Relaxed structures: LaAlH6

Films of LaAlH6 with (11-20) faces were cut to different thicknesses. Each has the bulk's composition, and bare surfaces. Indices refer to the conventional cell of the ordered crystal (R-3m). The in-plane lattice was held at the bulk's, and all atoms relaxed.

The (11-20) surface of LaAlH6 (R-3m), 6.4 Å film, relaxed in PBEsol (VASP):
16
Lattice="4.2589 0 0 -1.2039 5.4498 0 0 0 18.5161" pbc="T T F"
H 2.539 1.951 6.476
H 0.516 3.498 6.476
Al -0.602 2.725 7.497
H 0.04 1.092 7.628
H 3.015 4.357 7.628
La 2.129 0 7.783
H 2.563 2.111 8.769
H 0.492 3.338 8.769
H 1.094 0.613 9.747
H 1.961 4.836 9.747
La 1.528 2.725 10.733
H 3.617 1.633 10.888
H -0.562 3.817 10.888
Al 0 0 11.019
H 1.118 0.774 12.04
H 1.937 4.676 12.04

The (11-20) surface of LaAlH6 (R-3m), 9.7 Å film, relaxed in PBEsol (VASP):
24
Lattice="4.2589 0 0 -1.2039 5.4498 0 0 0 21.7333" pbc="T T F"
H 2.555 1.956 6.488
H 0.5 3.494 6.488
Al -0.602 2.725 7.538
H 0.04 1.086 7.639
H 3.015 4.364 7.639
La 2.129 0 7.752
H 2.572 2.088 8.796
H 0.483 3.362 8.796
H 1.143 0.632 9.729
H 1.912 4.818 9.729
Al 0 0 10.867
H 3.658 1.616 10.867
La 1.528 2.725 10.867
H -0.603 3.834 10.867
H 1.143 0.632 12.004
H 1.912 4.818 12.004
H 2.572 2.088 12.938
H 0.483 3.362 12.938
La 2.129 0 13.981
H 0.04 1.086 14.094
H 3.015 4.364 14.094
Al -0.602 2.725 14.196
H 2.555 1.956 15.245
H 0.5 3.494 15.245

The (11-20) surface of LaAlH6 (R-3m), 12.9 Å film, relaxed in PBEsol (VASP):
32
Lattice="4.2589 0 0 -1.2039 5.4498 0 0 0 24.9506" pbc="T T F"
H 2.553 1.954 6.483
H 0.502 3.495 6.483
Al -0.602 2.725 7.527
H 0.041 1.087 7.635
H 3.014 4.363 7.635
La 2.129 0 7.757
H 2.572 2.089 8.787
H 0.483 3.361 8.787
H 1.132 0.629 9.733
H 1.923 4.821 9.733
La 1.528 2.725 10.839
Al 0 0 10.894
H 3.652 1.62 10.867
H -0.597 3.83 10.867
H 1.135 0.652 12.023
H 1.92 4.798 12.023
H 2.522 2.073 12.928
H 0.533 3.376 12.928
La 2.129 0 14.112
H 0.005 1.105 14.084
Al -0.602 2.725 14.056
H 3.05 4.345 14.084
H 2.525 2.096 15.218
H 0.53 3.354 15.218
H 1.085 0.636 16.163
H 1.97 4.814 16.163
La 1.528 2.725 17.194
H 3.616 1.638 17.316
H -0.561 3.812 17.316
Al 0 0 17.424
H 1.104 0.771 18.468
H 1.951 4.679 18.468

The (11-20) surface of LaAlH6 (R-3m), 16.1 Å film, relaxed in PBEsol (VASP):
40
Lattice="4.2589 0 0 -1.2039 5.4498 0 0 0 28.1679" pbc="T T F"
H 2.553 1.955 6.48
H 0.502 3.495 6.48
Al -0.602 2.725 7.526
H 0.04 1.087 7.632
H 3.015 4.363 7.632
La 2.129 0 7.752
H 2.571 2.089 8.786
H 0.484 3.36 8.786
H 1.134 0.63 9.727
H 1.921 4.82 9.727
La 1.528 2.725 10.84
Al 0 0 10.885
H 3.652 1.619 10.863
H -0.597 3.831 10.863
H 1.135 0.652 12.015
H 1.921 4.798 12.015
H 2.533 2.075 12.931
H 0.522 3.374 12.931
La 2.129 0 14.084
H 0.01 1.099 14.084
Al -0.602 2.725 14.084
H 3.045 4.35 14.084
H 2.533 2.075 15.237
H 0.522 3.374 15.237
H 1.135 0.652 16.153
H 1.921 4.798 16.153
Al 0 0 17.283
H 3.652 1.619 17.305
La 1.528 2.725 17.328
H -0.597 3.831 17.305
H 1.134 0.63 18.44
H 1.921 4.82 18.44
H 2.571 2.089 19.382
H 0.484 3.36 19.382
La 2.129 0 20.416
H 0.04 1.087 20.536
H 3.015 4.363 20.536
Al -0.602 2.725 20.642
H 2.553 1.955 21.688
H 0.502 3.495 21.688
